Relaxed structures: BiSbSeTe2

Sheets with different numbers of (0001) layers were taken from layered BiSbSeTe2, stacked as in the bulk. Each sheet stands free in vacuum, and its atoms and in-plane lattice relaxed.

BiSbSeTe2 (R3m), relaxed in r2SCAN+D3(BJ) (VASP):
{"group": "R3m", "cell": {"a": 4.249, "c": 30.568}, "sites": [["Bi", "3a", 0, 0, 0.6076], ["Sb", "3a", 0, 0, 0.3929], ["Se", "3a", 0, 0, 0.0018], ["Te", "3a", 0, 0, 0.2158], ["Te", "3a", 0, 0, 0.782]]}

A sheet of BiSbSeTe2 (R3m), 1 layer, relaxed in r2SCAN+D3(BJ) (VASP):
5
Lattice="4.2358 0 0 -2.1179 3.6683 0 0 0 20.1269" pbc="T T F"
Te 0 2.446 6.49
Bi 2.118 1.223 8.278
Se 0 0 10.159
Sb 0 2.446 11.931
Te 2.118 1.223 13.641

A sheet of BiSbSeTe2 (R3m), 2 layers, relaxed in r2SCAN+D3(BJ) (VASP):
10
Lattice="4.241 0 0 -2.1205 3.6728 0 0 0 29.9627" pbc="T T F"
Te 0 2.449 6.3
Bi 2.121 1.224 8.083
Se 0 0 9.963
Sb 0 2.449 11.726
Te 2.121 1.224 13.439
Te 0 0 16.527
Bi 0 2.449 18.318
Se 2.121 1.224 20.192
Sb 0 0 21.963
Te 0 2.449 23.668
